NbTiCr2N2 (P4mm)

NbTiCr2N2 was built from NbMoCr2N2 (P4mm; itself made from NbCrN by substitution) by replacing Mo by Ti.

How was it computed?
The geometry is from PBE (Quantum ESPRESSO, 50 Ry cutoff) under symmetry constraints. Values from the machine-learned potential MACE-MPA-0, LAK (VASP) and rev-vdW-DF2 (VASP) follow a separate relaxation.

Computing times, on virtual CPUs of a shared server
Method | k-points | One run
PBE (Quantum ESPRESSO) | 12×12×5 | 78 s on 8 CPUs
rev-vdW-DF2 (VASP) | 12×12×5 | not given
LAK (VASP) | 12×12×5 | not given
MACE-MPA-0 | n/a | under 1 s on 1 CPU
One run is the wall time to compute the 6-atom cell from scratch, at fixed geometry with those k-points, plus any analysis of its bands, orbitals and charges, which differs between methods.

The density of states is a broadened average over interpolated bands, and can be 20% or more from the value at the Fermi level itself. The properties listed below are for a state with no moment on Cr.

Where are the atoms?
data_NbTiCr2N2
_symmetry_space_group_name_H-M 'P4mm'
_symmetry_Int_Tables_number 99
_cell_length_a 2.994
_cell_length_b 2.994
_cell_length_c 7.251
_cell_angle_alpha 90
_cell_angle_beta 90
_cell_angle_gamma 90
loop_
_atom_site_label
_atom_site_fract_x
_atom_site_fract_y
_atom_site_fract_z
N1 0 0 0.1395
N2 0.5 0.5 0.8581
Cr1 0 0 0.4192
Cr2 0.5 0.5 0.5848
Nb1 0.5 0.5 0.1673
Ti1 0 0 0.831

What does the calculation predict?
Property | PBE | MACE-MPA-0 | LAK | rev-vdW-DF2
Formation energy (eV/atom) | −0.952 | −0.960 | n/a | −1.030
Volume per atom (Å³) | 10.83 | 10.92 | 11.15 | 10.77
Bulk modulus (GPa) | n/a | 247 | n/a | n/a
Density of states at E_F (states/eV per atom) | 0.41 | n/a | 0.38 | 0.42

It has no band gap in PBE, and the states at the Fermi level are mainly Cr d.

What is known of its stability?
At 0 K, MACE-MPA-0 finds no imaginary vibration in a supercell of 24 atoms.